Relaxed structures: Ti3TaC2As2

In Ti3TaC2As2, every Ta atom was replaced by Zr, Mo or W. Each began in the structure of Ti3TaC2As2, and the atoms and the lattice relaxed within its symmetry.

Ti3ZrC2As2 (P3m1), relaxed in PBEsol:
{"group": "P3m1", "cell": {"a": 3.216, "c": 12.212}, "sites": [["As", "1a", 0, 0, 0.6412], ["As", "1b", "1/3", "2/3", 0.1578], ["C", "1c", "2/3", "1/3", 0.3993], ["C", "1c", "2/3", "1/3", 0.9176], ["Ti", "1a", 0, 0, 0.007], ["Ti", "1a", 0, 0, 0.3078], ["Ti", "1b", "1/3", "2/3", 0.4905], ["Zr", "1b", "1/3", "2/3", 0.8099]]}

Ti3MoC2As2 (P3m1), relaxed in PBEsol:
{"group": "P3m1", "cell": {"a": 3.177, "c": 11.779}, "sites": [["As", "1a", 0, 0, 0.6558], ["As", "1b", "1/3", "2/3", 0.1528], ["C", "1c", "2/3", "1/3", 0.4023], ["C", "1c", "2/3", "1/3", 0.9064], ["Mo", "1b", "1/3", "2/3", 0.8108], ["Ti", "1a", 0, 0, 0.3068], ["Ti", "1a", 0, 0, 0.9983], ["Ti", "1b", "1/3", "2/3", 0.4978]]}

Ti3WC2As2 (P3m1), relaxed in PBEsol:
{"group": "P3m1", "cell": {"a": 3.184, "c": 11.753}, "sites": [["As", "1a", 0, 0, 0.6555], ["As", "1b", "1/3", "2/3", 0.153], ["C", "1c", "2/3", "1/3", 0.4026], ["C", "1c", "2/3", "1/3", 0.9058], ["Ti", "1a", 0, 0, 0.3071], ["Ti", "1a", 0, 0, 0.9986], ["Ti", "1b", "1/3", "2/3", 0.4979], ["W", "1b", "1/3", "2/3", 0.8108]]}

Ti3ZrC2As2 (P3m1), held on the lattice of Ti3TaC2As2, relaxed in r2SCAN:
{"group": "P3m1", "cell": {"a": 3.246, "c": 11.827}, "sites": [["As", "1a", 0, 0, 0.6408], ["As", "1b", "1/3", "2/3", 0.1579], ["C", "1c", "2/3", "1/3", 0.3996], ["C", "1c", "2/3", "1/3", 0.9171], ["Ti", "1a", 0, 0, 0.0094], ["Ti", "1a", 0, 0, 0.3054], ["Ti", "1b", "1/3", "2/3", 0.4936], ["Zr", "1b", "1/3", "2/3", 0.8072]]}

Ti3ZrC2As2 (P3m1), held on the lattice of Ti3TaC2As2, relaxed in PBEsol:
{"group": "P3m1", "cell": {"a": 3.198, "c": 11.893}, "sites": [["As", "1a", 0, 0, 0.6409], ["As", "1b", "1/3", "2/3", 0.1579], ["C", "1c", "2/3", "1/3", 0.3992], ["C", "1c", "2/3", "1/3", 0.9179], ["Ti", "1a", 0, 0, 0.0084], ["Ti", "1a", 0, 0, 0.3066], ["Ti", "1b", "1/3", "2/3", 0.4915], ["Zr", "1b", "1/3", "2/3", 0.8086]]}
